Relaxed structures: KMgP

One point defect at a time was put into KMgP: Mg vacancy; K vacancy; P interstitial. The perfect cell has 24 atoms. Its lattice was held, and the atoms relaxed.

A neutral Mg vacancy in KMgP (P4/nmm), 24-atom cell, spin-polarized, relaxed in PBEsol:
{"group": "I-4m2", "cell": {"a": 8.841, "c": 15.041}, "sites": [["K", "8i", 0, 0.2401, 0.6746], ["K", "8i", 0, 0.2486, 0.1794], ["Mg", "2a", 0, 0, 0], ["Mg", "4f", 0, 0.5, 0.5038], ["Mg", "8g", 0.2471, 0.2471, 0.5], ["P", "8i", 0, 0.2489, 0.9046], ["P", "8i", 0, 0.261, 0.4052]]}

A neutral K vacancy in KMgP (P4/nmm), 24-atom cell, spin-polarized, relaxed in PBEsol:
{"group": "I4mm", "cell": {"a": 8.841, "c": 15.041}, "sites": [["K", "2a", 0, 0, 0.9313], ["K", "4b", 0, 0.5, 0.4298], ["K", "8c", 0.2384, 0.2384, 0.5654], ["Mg", "8d", 0, 0.2454, 0.2529], ["Mg", "8d", 0, 0.2499, 0.7508], ["P", "2a", 0, 0, 0.1541], ["P", "2a", 0, 0, 0.6596], ["P", "4b", 0, 0.5, 0.1574], ["P", "8c", 0.248, 0.248, 0.8436]]}

A neutral P interstitial in KMgP (P4/nmm), 24-atom cell, spin-polarized, relaxed in PBEsol:
{"group": "Fmm2", "cell": {"a": 12.502, "b": 12.502, "c": 15.041}, "sites": [["K", "4a", 0, 0, 0.4231], ["K", "4a", 0, 0, 0.9282], ["K", "8b", 0.25, 0.25, 0.4344], ["K", "8c", 0, 0.2389, 0.0715], ["K", "8d", 0.2077, 0, 0.5554], ["Mg", "16e", 0.124, 0.1268, 0.7508], ["Mg", "16e", 0.1367, 0.1237, 0.2513], ["P", "4a", 0, 0, 0.6613], ["P", "8b", 0.25, 0.25, 0.1551], ["P", "8c", 0, 0.2397, 0.3393], ["P", "8d", 0.0844, 0, 0.1239], ["P", "8d", 0.2442, 0, 0.848]]}
